Relaxed structures: WMo3Se2Te6

One point defect at a time was put into WMo3Se2Te6: Se vacancy (site 1 of 2); Se-on-Te antisite (site 1 of 6). The perfect cell has 24 atoms. Its lattice was held, and the atoms relaxed.

WMo3Se2Te6 (Cm), relaxed in r2SCAN+rVV10:
{"group": "Cm", "cell": {"a": 28.457, "b": 3.481, "c": 6.03, "beta": 102.23}, "sites": [["Mo", "2a", 0.1196, 0.5, 0.2863], ["Mo", "2a", 0.1196, 0, 0.7863], ["Mo", "2a", 0.3774, 0, 0.7098], ["Se", "2a", 0.0626, 0, 0.396], ["Se", "2a", 0.0626, 0.5, 0.896], ["Te", "2a", 0.1854, 0, 0.5188], ["Te", "2a", 0.1854, 0.5, 0.0188], ["Te", "2a", 0.312, 0.5, 0.479], ["Te", "2a", 0.3122, 0, 0.9783], ["Te", "2a", 0.4429, 0, 0.1089], ["Te", "2a", 0.443, 0.5, 0.61], ["W", "2a", 0.3775, 0.5, 0.2116]]}

WMo3Se2Te6 (Cm), relaxed in rVV10:
{"group": "Cm", "cell": {"a": 28.552, "b": 3.538, "c": 6.128, "beta": 102.39}, "sites": [["Mo", "2a", 0.1194, 0.5, 0.2862], ["Mo", "2a", 0.1195, 0, 0.7862], ["Mo", "2a", 0.3775, 0, 0.7099], ["Se", "2a", 0.0617, 0, 0.3951], ["Se", "2a", 0.0617, 0.5, 0.895], ["Te", "2a", 0.1862, 0, 0.5196], ["Te", "2a", 0.1862, 0.5, 0.0197], ["Te", "2a", 0.3111, 0.5, 0.4782], ["Te", "2a", 0.3113, 0, 0.9774], ["Te", "2a", 0.4439, 0, 0.1099], ["Te", "2a", 0.444, 0.5, 0.6111], ["W", "2a", 0.3775, 0.5, 0.2118]]}

A neutral Se vacancy (site 1 of 2) in WMo3Se2Te6 (Cm), 24-atom cell, relaxed in r2SCAN+rVV10:
23
Lattice="0 6.9623 0 1.2439 3.4811 -5.9 -14.2281 -1.7406 0.0814" pbc="T T T"
Te -7.749 3.507 -5.727
Te -7.751 6.937 -5.727
Te -0.507 5.219 -5.244
Te -0.509 8.705 -5.244
W -2.499 3.482 -4.629
W -2.494 6.961 -4.628
Mo -9.948 3.47 -4.146
Mo -9.949 6.974 -4.145
Se -11.689 5.222 -3.48
Te -4.693 3.48 -3.039
Te -4.691 6.963 -3.04
Te -8.409 1.741 -2.8
Te -8.364 5.222 -2.821
Te -1.125 3.481 -2.292
Te -1.124 6.962 -2.288
Mo -3.114 1.74 -1.689
Mo -3.114 5.222 -1.69
Mo -10.566 1.739 -1.213
Mo -10.562 5.222 -1.199
Se -12.308 -0.009 -0.546
Se -12.307 3.49 -0.546
Te -5.308 1.742 -0.097
Te -5.307 5.22 -0.096

A neutral Se vacancy (site 1 of 2) in WMo3Se2Te6 (Cm), 24-atom cell, relaxed in rVV10:
23
Lattice="0 7.0752 0 1.2641 3.5376 -5.9957 -14.2756 -1.7688 0.1214" pbc="T T T"
Te -7.741 3.561 -5.792
Te -7.741 7.052 -5.792
Te -0.465 5.304 -5.319
Te -0.467 8.847 -5.319
W -2.492 3.539 -4.694
W -2.487 7.074 -4.693
Mo -9.977 3.525 -4.184
Mo -9.978 7.088 -4.184
Se -11.747 5.307 -3.509
Te -4.723 3.536 -3.078
Te -4.72 7.076 -3.079
Te -8.409 1.769 -2.816
Te -8.366 5.307 -2.835
Te -1.094 3.538 -2.318
Te -1.094 7.075 -2.315
Mo -3.117 1.769 -1.707
Mo -3.117 5.306 -1.708
Mo -10.605 1.769 -1.206
Mo -10.602 5.307 -1.19
Se -12.376 -0.008 -0.527
Se -12.376 3.546 -0.527
Te -5.349 1.77 -0.09
Te -5.347 5.305 -0.088

A neutral Se-on-Te antisite (site 1 of 6) in WMo3Se2Te6 (Cm), 24-atom cell, relaxed in r2SCAN+rVV10:
24
Lattice="0 6.9623 0 1.2439 3.4811 -5.9 -14.2281 -1.7406 0.0814" pbc="T T T"
Te -7.706 3.482 -5.732
Te -7.706 6.961 -5.732
Te -0.531 8.702 -5.251
Te -0.526 5.222 -5.249
W -2.517 3.484 -4.633
W -2.518 6.96 -4.632
Mo -9.911 3.45 -4.125
Mo -9.91 6.993 -4.125
Se -11.71 1.74 -3.495
Se -11.657 5.222 -3.491
Te -4.714 3.477 -3.044
Te -4.714 6.967 -3.043
Se -8.536 1.741 -2.826
Te -8.328 5.222 -2.783
Te -1.145 3.482 -2.293
Te -1.143 6.961 -2.293
Mo -3.132 1.74 -1.693
Mo -3.137 5.222 -1.697
Mo -10.521 1.741 -1.227
Mo -10.534 5.221 -1.193
Se -12.281 0.006 -0.531
Se -12.281 3.475 -0.531
Te -5.328 1.741 -0.105
Te -5.324 5.222 -0.099

A neutral Se-on-Te antisite (site 1 of 6) in WMo3Se2Te6 (Cm), 24-atom cell, relaxed in rVV10:
24
Lattice="0 7.0752 0 1.2641 3.5376 -5.9957 -14.2756 -1.7688 0.1214" pbc="T T T"
Te -7.691 3.538 -5.796
Te -7.691 7.075 -5.795
Te -0.488 5.307 -5.324
Te -0.493 8.843 -5.327
W -2.514 3.541 -4.697
W -2.514 7.072 -4.697
Mo -9.933 3.506 -4.163
Mo -9.933 7.107 -4.162
Se -11.763 1.769 -3.523
Se -11.709 5.307 -3.52
Te -4.748 3.532 -3.083
Te -4.748 7.08 -3.083
Se -8.532 1.769 -2.842
Te -8.324 5.307 -2.799
Te -1.118 3.539 -2.32
Te -1.115 7.074 -2.32
Mo -3.138 1.768 -1.711
Mo -3.144 5.307 -1.716
Mo -10.553 1.769 -1.218
Mo -10.567 5.306 -1.184
Se -12.343 0.007 -0.511
Se -12.343 3.531 -0.511
Te -5.373 1.769 -0.099
Te -5.367 5.306 -0.091
